Relaxed structures: WMo2S2Se2Te2

The Se and Te atoms of WMo2S2Se2Te2 were arranged in different patterns on the sites that they share. All patterns used one cell of 18 atoms with 8 of these sites, and the atoms and the lattice relaxed.

WMo2S2Se2Te2 (P3m1), P3m1 order with 0% unlike pairs, relaxed in r2SCAN+rVV10:
{"group": "P3m1", "cell": {"a": 3.324, "c": 20.584}, "sites": [["Mo", "1a", 0, 0, 0.6481], ["Mo", "1b", "1/3", "2/3", 0.312], ["S", "1b", "1/3", "2/3", 0.078], ["S", "1b", "1/3", "2/3", 0.9309], ["Se", "1a", 0, 0, 0.2318], ["Se", "1a", 0, 0, 0.3923], ["Te", "1b", "1/3", "2/3", 0.5567], ["Te", "1b", "1/3", "2/3", 0.7394], ["W", "1a", 0, 0, 0.0045]]}

WMo2S2Se2Te2 (P3m1), P3m1 order with 0% unlike pairs, relaxed in rVV10:
{"group": "P3m1", "cell": {"a": 3.375, "c": 20.524}, "sites": [["Mo", "1a", 0, 0, 0.3502], ["Mo", "1c", "2/3", "1/3", 0.6885], ["S", "1c", "2/3", "1/3", 0.0715], ["S", "1c", "2/3", "1/3", 0.922], ["Se", "1a", 0, 0, 0.6066], ["Se", "1a", 0, 0, 0.7703], ["Te", "1c", "2/3", "1/3", 0.257], ["Te", "1c", "2/3", "1/3", 0.4434], ["W", "1a", 0, 0, 0.9968]]}
